Relaxed structures from a DFT study of O on Si's site in Si (Fd-3m); neutral, O relaxed off the site, like an interstitial beside a vacancy

They can include metastable forms, forms that only their symmetry keeps from distorting, and reference structures, such as a clean host or a free molecule. Many lattices were held, and may come from another functional.

A supercell with the defect (1 O and 63 Si atoms), relaxed in r2SCAN:
64
Lattice="0 0 10.8796 0 -10.8796 0 10.8796 0 0" pbc="T T T"
Si 3.245 -7.633 0.646
Si 8.993 -1.886 0.646
Si 6.119 -10.199 0.683
Si 8.939 -7.579 0.719
Si 0.679 -4.759 0.683
Si 6.119 -4.759 0.674
Si 3.299 -1.939 0.719
Si 4.725 -8.851 2.026
Si 2.027 -6.153 2.026
Si 7.511 -6.151 2.03
Si 4.727 -3.367 2.03
Si 10.211 -3.365 2.026
Si 7.513 -0.667 2.026
Si 10.321 -8.961 2.142
Si 1.917 -0.557 2.142
Si 3.394 -10.182 3.437
Si 8.844 -10.215 3.437
Si 0.696 -7.484 3.437
Si 6.102 -7.481 3.372
Si 3.397 -4.776 3.372
Si 8.841 -4.742 3.372
Si 0.663 -2.034 3.437
Si 6.136 -2.037 3.372
Si 7.459 -8.828 4.749
Si 10.188 -6.099 4.749
Si 2.05 -3.42 4.749
Si 4.779 -0.69 4.749
Si 2.061 -8.817 4.808
Si 4.763 -6.115 4.752
Si 7.475 -3.403 4.752
Si 10.177 -0.701 4.808
Si 0.679 -10.199 6.125
Si 6.119 -10.199 6.121
Si 3.42 -7.458 6.148
Si 8.809 -7.449 6.09
Si 0.679 -4.759 6.121
Si 6.119 -4.759 6.119
Si 3.429 -2.069 6.09
Si 8.818 -2.06 6.148
Si 10.168 -8.808 7.428
Si 2.071 -0.71 7.428
Si 4.778 -8.83 7.493
Si 2.048 -6.1 7.493
Si 7.47 -6.109 7.497
Si 4.769 -3.409 7.497
Si 10.19 -3.418 7.493
Si 7.46 -0.688 7.493
Si 3.411 -10.23 8.798
Si 8.828 -10.168 8.798
Si 0.648 -7.468 8.798
Si 0.71 -2.051 8.798
Si 6.125 -7.478 8.869
Si 3.4 -4.753 8.869
Si 8.838 -4.765 8.869
Si 6.113 -2.04 8.869
Si 1.833 -9.046 10.066
Si 10.405 -0.473 10.066
Si 7.5 -8.842 10.218
Si 4.698 -6.181 10.222
Si 10.202 -6.14 10.218
Si 2.036 -3.378 10.218
Si 7.54 -3.338 10.222
Si 4.738 -0.676 10.218
O 0.679 -10.199 10.517

A supercell with the defect (1 O and 215 Si atoms), relaxed in r2SCAN:
216
Lattice="0 0 16.3194 0 -16.3194 0 16.3194 0 0" pbc="T T T"
Si 3.227 -13.093 0.649
Si 14.453 -1.867 0.649
Si 6.098 -15.639 0.682
Si 11.581 -15.64 0.682
Si 14.432 -13.072 0.72
Si 8.839 -12.923 0.681
Si 6.068 -10.252 0.669
Si 0.681 -10.221 0.682
Si 11.602 -10.243 0.689
Si 3.397 -7.481 0.681
Si 8.839 -7.48 0.68
Si 14.283 -7.479 0.681
Si 0.68 -4.738 0.682
Si 6.076 -4.716 0.69
Si 11.612 -4.708 0.669
Si 8.841 -2.037 0.681
Si 3.247 -1.887 0.724
Si 4.714 -14.295 2.037
Si 10.208 -14.282 2.035
Si 2.024 -11.605 2.036
Si 7.466 -11.566 2.035
Si 13.001 -11.641 2.03
Si 4.752 -8.853 2.035
Si 10.216 -8.856 2.033
Si 15.642 -8.849 2.035
Si 2.036 -6.111 2.035
Si 7.461 -6.101 2.033
Si 12.926 -6.107 2.035
Si 10.212 -3.392 2.035
Si 15.655 -3.354 2.037
Si 4.678 -3.318 2.033
Si 7.471 -0.676 2.035
Si 12.965 -0.664 2.036
Si 15.841 -14.481 2.142
Si 1.839 -0.479 2.15
Si 14.301 -15.66 3.447
Si 3.379 -15.618 3.45
Si 8.84 -15.639 3.39
Si 0.7 -12.942 3.447
Si 6.095 -12.926 3.382
Si 11.578 -12.93 3.395
Si 3.393 -10.226 3.383
Si 8.836 -10.203 3.389
Si 14.29 -10.218 3.395
Si 0.68 -7.481 3.39
Si 6.117 -7.484 3.389
Si 11.562 -7.477 3.389
Si 8.843 -4.758 3.389
Si 3.389 -4.743 3.395
Si 14.286 -4.735 3.382
Si 6.102 -2.029 3.395
Si 11.586 -2.034 3.383
Si 0.658 -2.019 3.45
Si 7.468 -14.28 4.742
Si 10.204 -11.562 4.744
Si 2.038 -8.851 4.742
Si 12.921 -8.845 4.744
Si 4.757 -6.115 4.745
Si 15.64 -6.109 4.742
Si 7.474 -3.398 4.745
Si 10.211 -0.679 4.742
Si 2.063 -14.254 4.831
Si 12.927 -14.277 4.774
Si 4.76 -11.559 4.761
Si 15.637 -11.567 4.774
Si 7.482 -8.837 4.754
Si 10.197 -6.122 4.754
Si 2.043 -3.392 4.775
Si 12.919 -3.4 4.761
Si 4.752 -0.683 4.775
Si 15.614 -0.703 4.831
Si 0.68 -15.639 6.146
Si 6.121 -15.634 6.119
Si 11.559 -15.644 6.119
Si 8.835 -12.92 6.1
Si 14.277 -12.917 6.135
Si 0.684 -10.199 6.119
Si 6.123 -10.197 6.114
Si 11.557 -10.197 6.109
Si 3.399 -7.485 6.1
Si 8.84 -7.48 6.118
Si 14.28 -7.475 6.1
Si 0.674 -4.761 6.119
Si 6.122 -4.762 6.109
Si 11.557 -4.763 6.114
Si 3.403 -2.043 6.136
Si 8.845 -2.039 6.1
Si 3.423 -12.897 6.162
Si 14.257 -2.062 6.162
Si 4.778 -14.275 7.497
Si 10.19 -14.278 7.467
Si 15.636 -14.276 7.495
Si 7.485 -11.558 7.473
Si 12.911 -11.551 7.48
Si 2.043 -11.541 7.496
Si 4.761 -8.834 7.473
Si 10.2 -8.84 7.479
Si 15.638 -8.831 7.467
Si 2.04 -6.128 7.467
Si 7.479 -6.119 7.478
Si 12.918 -6.125 7.473
Si 4.768 -3.409 7.483
Si 10.194 -3.401 7.473
Si 15.635 -3.418 7.497
Si 2.042 -0.682 7.494
Si 7.488 -0.681 7.467
Si 12.901 -0.683 7.496
Si 3.41 -15.639 8.841
Si 8.839 -15.639 8.835
Si 14.271 -15.64 8.842
Si 0.681 -12.91 8.842
Si 6.138 -12.915 8.85
Si 11.543 -12.915 8.828
Si 3.405 -10.183 8.849
Si 8.84 -10.2 8.84
Si 14.275 -10.183 8.828
Si 0.679 -7.48 8.835
Si 6.12 -7.48 8.839
Si 11.56 -7.48 8.84
Si 3.405 -4.778 8.83
Si 8.84 -4.76 8.839
Si 14.275 -4.778 8.85
Si 0.68 -2.049 8.841
Si 6.137 -2.045 8.83
Si 11.543 -2.045 8.849
Si 2.043 -14.276 10.192
Si 7.493 -14.279 10.209
Si 12.9 -14.274 10.183
Si 4.769 -11.551 10.198
Si 10.195 -11.559 10.207
Si 15.634 -11.54 10.183
Si 2.041 -8.826 10.208
Si 7.479 -8.84 10.201
Si 12.919 -8.835 10.207
Si 4.761 -6.125 10.207
Si 10.2 -6.119 10.201
Si 15.639 -6.133 10.209
Si 2.044 -3.419 10.184
Si 7.485 -3.401 10.208
Si 12.911 -3.409 10.198
Si 4.779 -0.684 10.184
Si 10.186 -0.681 10.207
Si 15.636 -0.683 10.192
Si 0.681 -15.64 11.539
Si 3.406 -12.916 11.546
Si 14.256 -12.896 11.517
Si 3.424 -2.064 11.517
Si 14.275 -2.046 11.546
Si 6.127 -15.645 11.555
Si 11.552 -15.634 11.554
Si 8.846 -12.92 11.579
Si 0.675 -10.192 11.555
Si 6.123 -10.197 11.568
Si 11.557 -10.197 11.565
Si 3.4 -7.476 11.579
Si 8.84 -7.48 11.561
Si 14.28 -7.486 11.579
Si 0.685 -4.767 11.555
Si 6.123 -4.763 11.565
Si 11.557 -4.763 11.568
Si 8.836 -2.04 11.579
Si 4.766 -14.274 12.9
Si 10.21 -14.28 12.94
Si 15.613 -14.253 12.852
Si 2.046 -11.553 12.899
Si 7.474 -11.56 12.935
Si 12.919 -11.559 12.921
Si 4.759 -8.846 12.936
Si 10.197 -8.837 12.926
Si 15.64 -8.85 12.94
Si 2.039 -6.109 12.939
Si 7.483 -6.122 12.926
Si 12.92 -6.114 12.935
Si 4.761 -3.401 12.921
Si 10.206 -3.399 12.936
Si 15.634 -3.406 12.9
Si 2.067 -0.707 12.853
Si 7.469 -0.679 12.939
Si 12.913 -0.686 12.899
Si 3.41 -15.667 14.218
Si 14.27 -15.613 14.216
Si 0.654 -12.91 14.216
Si 0.707 -2.05 14.218
Si 8.84 -15.64 14.291
Si 6.105 -12.928 14.286
Si 11.582 -12.922 14.3
Si 3.391 -10.216 14.287
Si 8.842 -10.201 14.289
Si 14.282 -10.222 14.3
Si 0.68 -7.479 14.291
Si 6.119 -7.478 14.289
Si 11.561 -7.482 14.289
Si 8.838 -4.759 14.289
Si 3.397 -4.739 14.299
Si 14.288 -4.744 14.286
Si 6.099 -2.037 14.299
Si 11.576 -2.031 14.287
Si 1.834 -14.485 15.485
Si 15.845 -0.474 15.485
Si 7.47 -14.282 15.647
Si 10.208 -11.564 15.646
Si 7.458 -8.86 15.648
Si 2.037 -8.848 15.647
Si 12.924 -8.848 15.646
Si 4.755 -6.111 15.646
Si 10.22 -6.099 15.648
Si 15.642 -6.11 15.647
Si 7.471 -3.395 15.646
Si 10.208 -0.676 15.647
Si 12.959 -14.29 15.65
Si 4.662 -11.657 15.652
Si 15.65 -11.599 15.65
Si 2.03 -3.36 15.651
Si 13.017 -3.302 15.652
Si 4.72 -0.67 15.651
O 0.679 -15.639 15.922

A supercell with the defect (1 O and 63 Si atoms), relaxed in HSE06 with r2SCAN's correction to the forces for the k-mesh:
64
Lattice="0 0 10.8634 0 -10.8634 0 10.8634 0 0" pbc="T T T"
Si 3.24 -7.624 0.637
Si 8.981 -1.882 0.637
Si 6.112 -10.186 0.683
Si 8.968 -7.61 0.731
Si 0.68 -4.754 0.683
Si 6.112 -4.754 0.673
Si 3.258 -1.9 0.731
Si 4.715 -8.836 2.021
Si 7.516 -6.158 2.021
Si 2.024 -6.146 2.024
Si 10.194 -3.357 2.021
Si 4.704 -3.346 2.023
Si 7.504 -0.666 2.024
Si 10.388 -9.03 2.143
Si 1.831 -0.473 2.141
Si 3.382 -10.158 3.432
Si 8.842 -10.212 3.434
Si 0.706 -7.484 3.434
Si 6.095 -7.471 3.36
Si 3.394 -4.77 3.362
Si 8.829 -4.737 3.36
Si 0.652 -2.024 3.432
Si 6.128 -2.036 3.362
Si 7.45 -8.815 4.733
Si 4.759 -6.103 4.743
Si 10.173 -6.092 4.733
Si 2.046 -3.408 4.733
Si 7.461 -3.401 4.743
Si 4.766 -0.688 4.732
Si 2.066 -8.796 4.818
Si 10.154 -0.708 4.818
Si 0.681 -10.186 6.116
Si 6.11 -10.184 6.1
Si 3.427 -7.439 6.147
Si 8.796 -7.438 6.073
Si 0.679 -4.753 6.1
Si 6.112 -4.754 6.11
Si 3.426 -2.068 6.073
Si 8.797 -2.069 6.147
Si 10.149 -8.791 7.411
Si 2.069 -0.711 7.414
Si 4.781 -8.814 7.483
Si 2.046 -6.08 7.481
Si 7.46 -6.102 7.487
Si 4.759 -3.401 7.484
Si 10.172 -3.423 7.483
Si 7.438 -0.688 7.481
Si 3.414 -10.217 8.776
Si 8.811 -10.154 8.774
Si 0.648 -7.453 8.774
Si 0.711 -2.056 8.776
Si 6.127 -7.469 8.862
Si 8.827 -4.769 8.862
Si 3.397 -4.74 8.859
Si 6.098 -2.039 8.859
Si 1.831 -9.032 10.033
Si 10.389 -0.474 10.033
Si 7.499 -8.833 10.211
Si 4.691 -6.17 10.206
Si 10.191 -6.141 10.211
Si 2.03 -3.364 10.21
Si 7.527 -3.333 10.206
Si 4.722 -0.672 10.21
O 0.682 -10.188 10.481

A supercell with the defect (1 O and 63 Si atoms), relaxed in PBEsol with r2SCAN's correction to the forces for the k-mesh:
64
Lattice="0 0 10.8716 0 -10.8716 0 10.8716 0 0" pbc="T T T"
Si 3.242 -7.632 0.638
Si 8.991 -1.883 0.638
Si 6.116 -10.193 0.685
Si 8.99 -7.631 0.745
Si 0.68 -4.757 0.685
Si 6.116 -4.757 0.674
Si 3.242 -1.883 0.745
Si 4.718 -8.844 2.025
Si 2.026 -6.152 2.025
Si 7.527 -6.168 2.018
Si 10.203 -3.359 2.025
Si 4.702 -3.343 2.018
Si 7.511 -0.667 2.025
Si 10.432 -9.073 2.12
Si 1.796 -0.437 2.12
Si 3.374 -10.169 3.429
Si 8.858 -10.217 3.429
Si 0.704 -7.499 3.429
Si 6.101 -7.476 3.361
Si 3.398 -4.773 3.361
Si 8.835 -4.742 3.361
Si 0.656 -2.016 3.429
Si 6.132 -2.039 3.361
Si 7.462 -8.82 4.731
Si 4.763 -6.106 4.745
Si 10.179 -6.103 4.731
Si 2.05 -3.408 4.731
Si 7.465 -3.404 4.745
Si 4.767 -0.691 4.731
Si 2.07 -8.8 4.825
Si 10.159 -0.711 4.825
Si 0.68 -10.193 6.12
Si 6.116 -10.193 6.096
Si 8.802 -7.443 6.079
Si 0.68 -4.757 6.096
Si 6.116 -4.757 6.115
Si 3.43 -2.071 6.079
Si 3.432 -7.441 6.156
Si 8.8 -2.073 6.156
Si 10.158 -8.8 7.42
Si 2.07 -0.711 7.42
Si 4.792 -8.82 7.488
Si 2.05 -6.078 7.488
Si 7.465 -6.106 7.494
Si 4.764 -3.405 7.494
Si 10.179 -3.433 7.488
Si 7.437 -0.691 7.488
Si 3.421 -10.225 8.781
Si 8.811 -10.161 8.781
Si 0.648 -7.453 8.781
Si 0.712 -2.062 8.781
Si 6.134 -7.474 8.873
Si 8.833 -4.775 8.873
Si 3.399 -4.739 8.873
Si 6.098 -2.04 8.873
Si 1.838 -9.031 10.04
Si 10.39 -0.479 10.04
Si 7.509 -8.837 10.225
Si 4.693 -6.177 10.217
Si 10.196 -6.15 10.225
Si 2.033 -3.361 10.225
Si 7.536 -3.334 10.217
Si 4.72 -0.674 10.225
O 0.68 -10.193 10.504
